LuGaAl2S6 (R3m)

LuGaAl2S6 was derived from InGaAl2O6 (R3m; itself made from Al2O3 by substitution) by replacing In by Lu, then replacing O by S.

Method
The DFT code relaxed the cell in r2SCAN, with the DFT code's soft PAW datasets, plane waves to 500 eV, Gaussian smearing of 0.02 eV. That geometry also served for the hybrid HSE06. A copy was also relaxed with PBEsol.

Computing times, on virtual CPUs of a shared AMD EPYC server
Method | k-points | One run
r2SCAN | 7×7×7 | 94 s on 1 CPU
PBEsol | 7×7×7 | 54 s on 1 CPU
r2SCAN+D3(BJ)-ATM | 7×7×7 | 53 s on 1 CPU
HSE06 | 4×4×4 | 60 s on 2 CPUs
One run is the wall time to compute the 10-atom cell from scratch, at fixed geometry with those k-points, plus any analysis of its bands, orbitals and charges, which differs between methods.

The cell's proportions changed by 33% as it relaxed. The formation energy's elemental references include the S8 molecule.

Properties
Band gap (eV): r2SCAN gives 1.68, HSE06 gives 2.29, PBEsol gives 1.25
Formation energy (eV/atom): r2SCAN gives −1.381, PBEsol gives −1.198
Volume per atom (Å³): r2SCAN gives 21.59, PBEsol gives 20.97
Bulk modulus (GPa): PBEsol gives 35

In r2SCAN the gap is direct; the valence edge is mainly S p; the conduction edge is mainly Ga s and S s. The machine-learned potential MACE-MPA-0+D3(BJ) disagrees on the bulk modulus, giving 62 GPa.

Stability
At 0 K, r2SCAN finds a vibration that is very soft or unstable.

Structure
The crystal is trigonal (R3m). Its primitive cell in POSCAR format:
LuGaAl2S6
1.0
1.8435 3.1931 0
-1.8435 3.1931 0
0 -2.1287 18.3428
S Al Ga Lu
6 2 1 1
Direct
0.4856 0.4856 0.4567
0.2087 0.2087 0.626
0.0934 0.0934 0.2802
0.9803 0.9803 0.941
0.7044 0.7044 0.1133
0.5882 0.5882 0.7645
0.1687 0.1687 0.5062
0.9017 0.9017 0.7052
0.6643 0.6643 0.993
0.4016 0.4016 0.2049